Relaxed structures: C10H20N6NiO8S2

Hydrostatic pressure was applied to C10H20N6NiO8S2. The atoms and the lattice relaxed at each pressure.

C10H20N6NiO8S2 (P-1), relaxed in rVV10 (our DFT code):
{"group": "P-1", "cell": {"a": 6.387, "b": 8.33, "c": 8.935, "alpha": 104.84, "beta": 107.08, "gamma": 97.95}, "sites": [["C", "2i", 0.0853, 0.5728, 0.0744], ["C", "2i", 0.1068, 0.4728, 0.4889], ["C", "2i", 0.2039, 0.3853, 0.6129], ["C", "2i", 0.2421, 0.6825, 0.0208], ["C", "2i", 0.3717, 0.1141, 0.2034], ["H", "2i", 0.0037, 0.3433, 0.864], ["H", "2i", 0.0638, 0.3817, 0.3648], ["H", "2i", 0.1134, 0.1913, 0.0689], ["H", "2i", 0.1635, 0.8741, 0.5488], ["H", "2i", 0.1823, 0.5202, 0.1656], ["H", "2i", 0.2343, 0.5831, 0.5023], ["H", "2i", 0.2789, 0.074, 0.6795], ["H", "2i", 0.3091, 0.8473, 0.8208], ["H", "2i", 0.3653, 0.2188, 0.018], ["H", "2i", 0.4656, 0.3948, 0.7988], ["N", "2i", 0.2719, 0.1699, 0.0802], ["N", "2i", 0.3151, 0.9589, 0.6288], ["N", "2i", 0.4103, 0.8897, 0.7579], ["Ni", "1f", 0.5, 0, 0.5], ["O", "2i", 0.0951, 0.2523, 0.6194], ["O", "2i", 0.1545, 0.7536, 0.9157], ["O", "2i", 0.4104, 0.4614, 0.714], ["O", "2i", 0.4557, 0.6985, 0.0826], ["S", "2i", 0.2207, 0.0418, 0.3154]]}

C10H20N6NiO8S2 (P-1), at 0.5 GPa, relaxed in rVV10 (our DFT code):
{"group": "P-1", "cell": {"a": 6.362, "b": 8.239, "c": 8.889, "alpha": 105.77, "beta": 106.88, "gamma": 97.36}, "sites": [["C", "2i", 0.0856, 0.5737, 0.075], ["C", "2i", 0.1069, 0.4718, 0.4883], ["C", "2i", 0.2057, 0.3858, 0.6133], ["C", "2i", 0.2429, 0.6818, 0.0206], ["C", "2i", 0.3713, 0.1136, 0.2028], ["H", "2i", 0.0031, 0.3392, 0.8626], ["H", "2i", 0.0628, 0.3776, 0.3631], ["H", "2i", 0.112, 0.191, 0.0683], ["H", "2i", 0.1633, 0.8705, 0.5463], ["H", "2i", 0.1818, 0.5212, 0.167], ["H", "2i", 0.2338, 0.5823, 0.5002], ["H", "2i", 0.2734, 0.0737, 0.6789], ["H", "2i", 0.3081, 0.8463, 0.8205], ["H", "2i", 0.3652, 0.2198, 0.0179], ["H", "2i", 0.4685, 0.395, 0.7982], ["N", "2i", 0.2713, 0.1696, 0.0794], ["N", "2i", 0.3135, 0.9577, 0.628], ["N", "2i", 0.4098, 0.8898, 0.758], ["Ni", "1f", 0.5, 0, 0.5], ["O", "2i", 0.0957, 0.2546, 0.6232], ["O", "2i", 0.1554, 0.7525, 0.9144], ["O", "2i", 0.4146, 0.4604, 0.7115], ["O", "2i", 0.4567, 0.6965, 0.0821], ["S", "2i", 0.2202, 0.0405, 0.3146]]}

C10H20N6NiO8S2 (P-1), at 0.5 GPa, relaxed in r2SCAN+D3(BJ) (our DFT code):
{"group": "P-1", "cell": {"a": 6.312, "b": 8.18, "c": 8.824, "alpha": 105.23, "beta": 107.02, "gamma": 97.59}, "sites": [["C", "2i", 0.0857, 0.5729, 0.0752], ["C", "2i", 0.1073, 0.4729, 0.4882], ["C", "2i", 0.2069, 0.3863, 0.6134], ["C", "2i", 0.2445, 0.6817, 0.0216], ["C", "2i", 0.3704, 0.1138, 0.2031], ["H", "2i", 0.0034, 0.3406, 0.8633], ["H", "2i", 0.0637, 0.3792, 0.3637], ["H", "2i", 0.1106, 0.1899, 0.0674], ["H", "2i", 0.1643, 0.8714, 0.5473], ["H", "2i", 0.1811, 0.5192, 0.1669], ["H", "2i", 0.2336, 0.584, 0.4999], ["H", "2i", 0.2757, 0.0736, 0.6779], ["H", "2i", 0.3098, 0.8464, 0.8212], ["H", "2i", 0.3635, 0.2188, 0.0172], ["H", "2i", 0.4691, 0.3945, 0.7978], ["N", "2i", 0.2699, 0.1691, 0.079], ["N", "2i", 0.315, 0.9578, 0.6283], ["N", "2i", 0.4107, 0.8899, 0.7581], ["Ni", "1f", 0.5, 0, 0.5], ["O", "2i", 0.097, 0.2549, 0.6225], ["O", "2i", 0.158, 0.7523, 0.9155], ["O", "2i", 0.4148, 0.4607, 0.7115], ["O", "2i", 0.4577, 0.6974, 0.0846], ["S", "2i", 0.2206, 0.0414, 0.3158]]}

C10H20N6NiO8S2 (P-1), at 1 GPa, relaxed in rVV10 (our DFT code):
{"group": "P-1", "cell": {"a": 6.33, "b": 8.19, "c": 8.843, "alpha": 106.44, "beta": 106.76, "gamma": 97.03}, "sites": [["C", "2i", 0.0851, 0.5751, 0.0756], ["C", "2i", 0.1082, 0.4723, 0.4886], ["C", "2i", 0.2079, 0.3862, 0.6134], ["C", "2i", 0.2429, 0.6809, 0.0198], ["C", "2i", 0.3712, 0.1143, 0.203], ["H", "2i", 0.0038, 0.3357, 0.8619], ["H", "2i", 0.0667, 0.377, 0.3624], ["H", "2i", 0.1099, 0.1915, 0.0688], ["H", "2i", 0.1619, 0.8695, 0.546], ["H", "2i", 0.1813, 0.5237, 0.169], ["H", "2i", 0.2346, 0.5841, 0.5015], ["H", "2i", 0.2713, 0.0749, 0.68], ["H", "2i", 0.3079, 0.8446, 0.8208], ["H", "2i", 0.3645, 0.2208, 0.0184], ["H", "2i", 0.4712, 0.3948, 0.7983], ["N", "2i", 0.2698, 0.1696, 0.0791], ["N", "2i", 0.3124, 0.9577, 0.6285], ["N", "2i", 0.4092, 0.8892, 0.7581], ["Ni", "1f", 0.5, 0, 0.5], ["O", "2i", 0.0972, 0.256, 0.6248], ["O", "2i", 0.155, 0.7508, 0.9129], ["O", "2i", 0.4184, 0.4597, 0.7105], ["O", "2i", 0.4573, 0.6952, 0.081], ["S", "2i", 0.2191, 0.0412, 0.3146]]}

C10H20N6NiO8S2 (P-1), at 1 GPa, relaxed in r2SCAN+D3(BJ) (our DFT code):
{"group": "P-1", "cell": {"a": 6.285, "b": 8.12, "c": 8.785, "alpha": 105.96, "beta": 106.86, "gamma": 97.29}, "sites": [["C", "2i", 0.0857, 0.5742, 0.0757], ["C", "2i", 0.1085, 0.4734, 0.4886], ["C", "2i", 0.2088, 0.3874, 0.6141], ["C", "2i", 0.2451, 0.6812, 0.021], ["C", "2i", 0.3695, 0.1132, 0.2026], ["H", "2i", 0.0037, 0.3369, 0.863], ["H", "2i", 0.0668, 0.3783, 0.3631], ["H", "2i", 0.1085, 0.1898, 0.0675], ["H", "2i", 0.1637, 0.8698, 0.5464], ["H", "2i", 0.1807, 0.5214, 0.1687], ["H", "2i", 0.2342, 0.586, 0.5012], ["H", "2i", 0.2741, 0.0744, 0.679], ["H", "2i", 0.3098, 0.8458, 0.8215], ["H", "2i", 0.3624, 0.2191, 0.0172], ["H", "2i", 0.4716, 0.395, 0.7979], ["N", "2i", 0.2682, 0.1685, 0.0784], ["N", "2i", 0.3144, 0.9574, 0.6283], ["N", "2i", 0.4112, 0.8904, 0.7588], ["Ni", "1f", 0.5, 0, 0.5], ["O", "2i", 0.0979, 0.2568, 0.6249], ["O", "2i", 0.1584, 0.7509, 0.9139], ["O", "2i", 0.4185, 0.4609, 0.7107], ["O", "2i", 0.4588, 0.6961, 0.0837], ["S", "2i", 0.2193, 0.0408, 0.3157]]}

C10H20N6NiO8S2 (P-1), at 1 GPa, relaxed in LDA (CP2K):
{"group": "P-1", "cell": {"a": 6.157, "b": 7.889, "c": 8.698, "alpha": 107.4, "beta": 106.36, "gamma": 95.29}, "sites": [["C", "2i", 0.0894, 0.5734, 0.0749], ["C", "2i", 0.1107, 0.4703, 0.4901], ["C", "2i", 0.2097, 0.384, 0.6167], ["C", "2i", 0.2415, 0.6793, 0.0163], ["C", "2i", 0.3751, 0.1133, 0.2033], ["H", "2i", 0.0049, 0.6697, 0.1479], ["H", "2i", 0.0745, 0.3691, 0.3621], ["H", "2i", 0.1048, 0.1925, 0.0687], ["H", "2i", 0.1572, 0.8583, 0.5299], ["H", "2i", 0.1917, 0.5155, 0.1649], ["H", "2i", 0.2403, 0.5839, 0.5034], ["H", "2i", 0.2502, 0.0748, 0.6646], ["H", "2i", 0.2945, 0.8421, 0.8163], ["H", "2i", 0.3689, 0.2212, 0.0156], ["H", "2i", 0.4741, 0.3833, 0.8095], ["N", "2i", 0.2711, 0.1682, 0.0774], ["N", "2i", 0.3067, 0.9531, 0.6192], ["N", "2i", 0.401, 0.8889, 0.7533], ["Ni", "1f", 0.5, 0, 0.5], ["O", "2i", 0.0927, 0.253, 0.6288], ["O", "2i", 0.1506, 0.7484, 0.907], ["O", "2i", 0.4194, 0.4528, 0.7135], ["O", "2i", 0.4603, 0.6955, 0.0771], ["S", "2i", 0.2207, 0.0368, 0.3131]]}

C10H20N6NiO8S2 (P-1), at 2 GPa, relaxed in rVV10 (our DFT code):
{"group": "P-1", "cell": {"a": 6.29, "b": 8.092, "c": 8.774, "alpha": 107.64, "beta": 106.57, "gamma": 96.72}, "sites": [["C", "2i", 0.0853, 0.5773, 0.0766], ["C", "2i", 0.1095, 0.4729, 0.4886], ["C", "2i", 0.2106, 0.3883, 0.6145], ["C", "2i", 0.2445, 0.6804, 0.0196], ["C", "2i", 0.3691, 0.1133, 0.2017], ["H", "2i", 0.0047, 0.3301, 0.8614], ["H", "2i", 0.0694, 0.3749, 0.3603], ["H", "2i", 0.1061, 0.1911, 0.0682], ["H", "2i", 0.1616, 0.8674, 0.5449], ["H", "2i", 0.1804, 0.5274, 0.1721], ["H", "2i", 0.2352, 0.5871, 0.5025], ["H", "2i", 0.2706, 0.0773, 0.6826], ["H", "2i", 0.3084, 0.8443, 0.822], ["H", "2i", 0.362, 0.221, 0.0175], ["H", "2i", 0.4752, 0.397, 0.7989], ["N", "2i", 0.2666, 0.1683, 0.0773], ["N", "2i", 0.3126, 0.9579, 0.6292], ["N", "2i", 0.4103, 0.8903, 0.7597], ["Ni", "1f", 0.5, 0, 0.5], ["O", "2i", 0.0979, 0.2591, 0.6282], ["O", "2i", 0.1569, 0.7493, 0.9113], ["O", "2i", 0.4244, 0.4609, 0.7094], ["O", "2i", 0.4594, 0.6934, 0.0805], ["S", "2i", 0.2172, 0.0399, 0.3139]]}

C10H20N6NiO8S2 (P-1), at 2 GPa, relaxed in r2SCAN+D3(BJ) (our DFT code):
{"group": "P-1", "cell": {"a": 6.238, "b": 8.019, "c": 8.711, "alpha": 107.22, "beta": 106.59, "gamma": 96.8}, "sites": [["C", "2i", 0.0854, 0.5766, 0.0764], ["C", "2i", 0.1101, 0.474, 0.4888], ["C", "2i", 0.2118, 0.389, 0.6149], ["C", "2i", 0.2462, 0.6801, 0.0201], ["C", "2i", 0.3673, 0.1126, 0.2017], ["H", "2i", 0.0053, 0.331, 0.8629], ["H", "2i", 0.0707, 0.3762, 0.3612], ["H", "2i", 0.1045, 0.1901, 0.0676], ["H", "2i", 0.1633, 0.8675, 0.5454], ["H", "2i", 0.1794, 0.5256, 0.1718], ["H", "2i", 0.235, 0.5888, 0.5023], ["H", "2i", 0.2718, 0.0766, 0.681], ["H", "2i", 0.3099, 0.8449, 0.8224], ["H", "2i", 0.3597, 0.2198, 0.0167], ["H", "2i", 0.4758, 0.3959, 0.798], ["N", "2i", 0.2648, 0.1675, 0.0771], ["N", "2i", 0.3141, 0.9575, 0.6291], ["N", "2i", 0.4123, 0.8914, 0.7603], ["Ni", "1f", 0.5, 0, 0.5], ["O", "2i", 0.0989, 0.2598, 0.6283], ["O", "2i", 0.1598, 0.7487, 0.9114], ["O", "2i", 0.4245, 0.4608, 0.709], ["O", "2i", 0.4606, 0.6935, 0.0824], ["S", "2i", 0.217, 0.04, 0.3153]]}
